Relaxed structures: SnSSe

Sheets with different numbers of (001) layers were taken from layered SnSSe, stacked as in the bulk. Indices refer to the conventional cell of the ordered crystal (Cm). On the hexagonal axes of the simpler crystal in which S and Se aren't told apart, (001) is of the type {0001}. Each sheet stands free in vacuum, and its atoms and in-plane lattice relaxed.

A sheet of SnSSe (Cm), 1 layer, relaxed in PBE+D3(BJ) (VASP):
12
Lattice="7.4912 -0.0003 0 -3.7456 6.4878 0 0 0 16.245" pbc="T T F"
Se -0.001 4.324 6.483
S 1.874 1.082 6.667
S 5.617 1.083 6.657
S 3.747 4.323 6.657
Sn 3.755 0.005 8.119
Sn 1.882 3.249 8.119
Sn 5.609 3.238 8.112
Sn 3.736 6.482 8.121
S 1.87 5.405 9.568
Se -0.004 2.169 9.74
Se 3.75 2.165 9.747
Se -1.87 5.399 9.74

A sheet of SnSSe (Cm), 2 layers, relaxed in PBE+D3(BJ) (VASP):
24
Lattice="7.5001 -0.0002 0 -3.75 6.4954 0 0 0 22.1663" pbc="T T F"
Se 0.001 4.33 6.479
S 5.618 1.086 6.643
S 3.749 4.322 6.643
S 1.882 1.087 6.655
Sn 3.76 0.007 8.113
Sn 5.616 3.242 8.101
Sn 1.886 3.253 8.113
Sn 3.739 6.489 8.092
S 1.879 5.415 9.556
Se -0.003 2.16 9.719
Se 3.758 2.17 9.736
Se -1.881 5.412 9.719
Se 0.036 4.351 12.424
S 1.9 1.097 12.607
S 5.648 1.092 12.59
S 3.77 4.345 12.59
Sn -1.858 3.257 14.032
Sn 0.014 0.008 14.057
Sn 3.786 0.02 14.061
Sn 1.911 3.268 14.061
S 1.901 5.428 15.508
Se 0.015 2.187 15.67
Se 3.787 2.186 15.677
Se -1.849 5.415 15.67
